Relaxed structures: Ti5Ru4Ga

In Ti5Ru4Ga, one Ga atom in 4 was replaced by Al or Sn. All runs used one cell of 40 atoms, in which the atoms and the lattice relaxed.

Ti5Ru4Ga (P4/mmm), relaxed in PBEsol:
{"group": "P4/mmm", "cell": {"a": 3.061, "c": 15.295}, "sites": [["Ga", "1d", 0.5, 0.5, 0.5], ["Ru", "2h", 0.5, 0.5, 0.0992], ["Ru", "2h", 0.5, 0.5, 0.2977], ["Ti", "1a", 0, 0, 0], ["Ti", "2g", 0, 0, 0.1975], ["Ti", "2g", 0, 0, 0.3931]]}

Ti5Ru4Ga (P4/mmm), relaxed in HSE06:
{"group": "P4/mmm", "cell": {"a": 3.071, "c": 15.339}, "sites": [["Ga", "1d", 0.5, 0.5, 0.5], ["Ru", "2h", 0.5, 0.5, 0.0991], ["Ru", "2h", 0.5, 0.5, 0.2976], ["Ti", "1a", 0, 0, 0], ["Ti", "2g", 0, 0, 0.1975], ["Ti", "2g", 0, 0, 0.393]]}

Ti5Ru4Ga (P4/mmm), relaxed in HSE12s:
{"group": "P4/mmm", "cell": {"a": 3.066, "c": 15.305}, "sites": [["Ga", "1d", 0.5, 0.5, 0.5], ["Ru", "2h", 0.5, 0.5, 0.0991], ["Ru", "2h", 0.5, 0.5, 0.2975], ["Ti", "1a", 0, 0, 0], ["Ti", "2g", 0, 0, 0.1975], ["Ti", "2g", 0, 0, 0.3929]]}

Al substituting for Ga in Ti5Ru4Ga (P4/mmm), 1 in 4, relaxed in r2SCAN:
{"group": "I4/mmm", "cell": {"a": 6.168, "c": 30.771}, "sites": [["Al", "2b", 0, 0, 0.5], ["Ga", "2a", 0, 0, 0], ["Ga", "4c", 0, 0.5, 0], ["Ru", "4e", 0, 0, 0.1013], ["Ru", "4e", 0, 0, 0.2005], ["Ru", "4e", 0, 0, 0.2996], ["Ru", "4e", 0, 0, 0.3995], ["Ru", "8g", 0, 0.5, 0.1011], ["Ru", "8g", 0, 0.5, 0.2004], ["Ti", "8f", 0.25, 0.25, 0.25], ["Ti", "16m", 0.2485, 0.2485, 0.0535], ["Ti", "16m", 0.2498, 0.2498, 0.3487]]}

Al substituting for Ga in Ti5Ru4Ga (P4/mmm), 1 in 4, relaxed in PBEsol:
{"group": "I4/mmm", "cell": {"a": 6.121, "c": 30.652}, "sites": [["Al", "2b", 0, 0, 0.5], ["Ga", "2a", 0, 0, 0], ["Ga", "4c", 0, 0.5, 0], ["Ru", "4e", 0, 0, 0.1017], ["Ru", "4e", 0, 0, 0.2006], ["Ru", "4e", 0, 0, 0.2995], ["Ru", "4e", 0, 0, 0.3991], ["Ru", "8g", 0, 0.5, 0.1014], ["Ru", "8g", 0, 0.5, 0.2005], ["Ti", "8f", 0.25, 0.25, 0.25], ["Ti", "16m", 0.2484, 0.2484, 0.0539], ["Ti", "16m", 0.2497, 0.2497, 0.3486]]}

Al substituting for Ga in Ti5Ru4Ga (P4/mmm), 1 in 4, relaxed in HSE06:
{"group": "I4/mmm", "cell": {"a": 6.14, "c": 30.736}, "sites": [["Al", "2b", 0, 0, 0.5], ["Ga", "2a", 0, 0, 0], ["Ga", "4c", 0, 0.5, 0], ["Ru", "4e", 0, 0, 0.1017], ["Ru", "4e", 0, 0, 0.2006], ["Ru", "4e", 0, 0, 0.2995], ["Ru", "4e", 0, 0, 0.3989], ["Ru", "8g", 0, 0.5, 0.1015], ["Ru", "8g", 0, 0.5, 0.2006], ["Ti", "8f", 0.25, 0.25, 0.25], ["Ti", "16m", 0.2485, 0.2485, 0.0538], ["Ti", "16m", 0.2498, 0.2498, 0.3486]]}

Sn substituting for Ga in Ti5Ru4Ga (P4/mmm), 1 in 4, relaxed in r2SCAN:
{"group": "I4/mmm", "cell": {"a": 6.164, "c": 31.15}, "sites": [["Ga", "2a", 0, 0, 0], ["Ga", "4c", 0, 0.5, 0], ["Ru", "4e", 0, 0, 0.1034], ["Ru", "4e", 0, 0, 0.2011], ["Ru", "4e", 0, 0, 0.299], ["Ru", "4e", 0, 0, 0.3971], ["Ru", "8g", 0, 0.5, 0.103], ["Ru", "8g", 0, 0.5, 0.2011], ["Sn", "2b", 0, 0, 0.5], ["Ti", "8f", 0.25, 0.25, 0.25], ["Ti", "16m", 0.2457, 0.2457, 0.0557], ["Ti", "16m", 0.2495, 0.2495, 0.3477]]}

Sn substituting for Ga in Ti5Ru4Ga (P4/mmm), 1 in 4, relaxed in PBEsol:
{"group": "I4/mmm", "cell": {"a": 6.116, "c": 31.035}, "sites": [["Ga", "2a", 0, 0, 0], ["Ga", "4c", 0, 0.5, 0], ["Ru", "4e", 0, 0, 0.1037], ["Ru", "4e", 0, 0, 0.2012], ["Ru", "4e", 0, 0, 0.2989], ["Ru", "4e", 0, 0, 0.3969], ["Ru", "8g", 0, 0.5, 0.1033], ["Ru", "8g", 0, 0.5, 0.2012], ["Sn", "2b", 0, 0, 0.5], ["Ti", "8f", 0.25, 0.25, 0.25], ["Ti", "16m", 0.2459, 0.2459, 0.056], ["Ti", "16m", 0.2495, 0.2495, 0.3475]]}

Sn substituting for Ga in Ti5Ru4Ga (P4/mmm), 1 in 4, relaxed in HSE06:
{"group": "I4/mmm", "cell": {"a": 6.134, "c": 31.139}, "sites": [["Ga", "2a", 0, 0, 0], ["Ga", "4c", 0, 0.5, 0], ["Ru", "4e", 0, 0, 0.1039], ["Ru", "4e", 0, 0, 0.2013], ["Ru", "4e", 0, 0, 0.2988], ["Ru", "4e", 0, 0, 0.3965], ["Ru", "8g", 0, 0.5, 0.1036], ["Ru", "8g", 0, 0.5, 0.2012], ["Sn", "2b", 0, 0, 0.5], ["Ti", "8f", 0.25, 0.25, 0.25], ["Ti", "16m", 0.246, 0.246, 0.0561], ["Ti", "16m", 0.2495, 0.2495, 0.3475]]}

Sn substituting for Ga in Ti5Ru4Ga (P4/mmm), 1 in 4, relaxed in HSE12s:
{"group": "I4/mmm", "cell": {"a": 6.124, "c": 31.072}, "sites": [["Ga", "2a", 0, 0, 0], ["Ga", "4c", 0, 0.5, 0], ["Ru", "4e", 0, 0, 0.104], ["Ru", "4e", 0, 0, 0.2013], ["Ru", "4e", 0, 0, 0.2988], ["Ru", "4e", 0, 0, 0.3964], ["Ru", "8g", 0, 0.5, 0.1037], ["Ru", "8g", 0, 0.5, 0.2013], ["Sn", "2b", 0, 0, 0.5], ["Ti", "8f", 0.25, 0.25, 0.25], ["Ti", "16m", 0.246, 0.246, 0.0562], ["Ti", "16m", 0.2496, 0.2496, 0.3475]]}
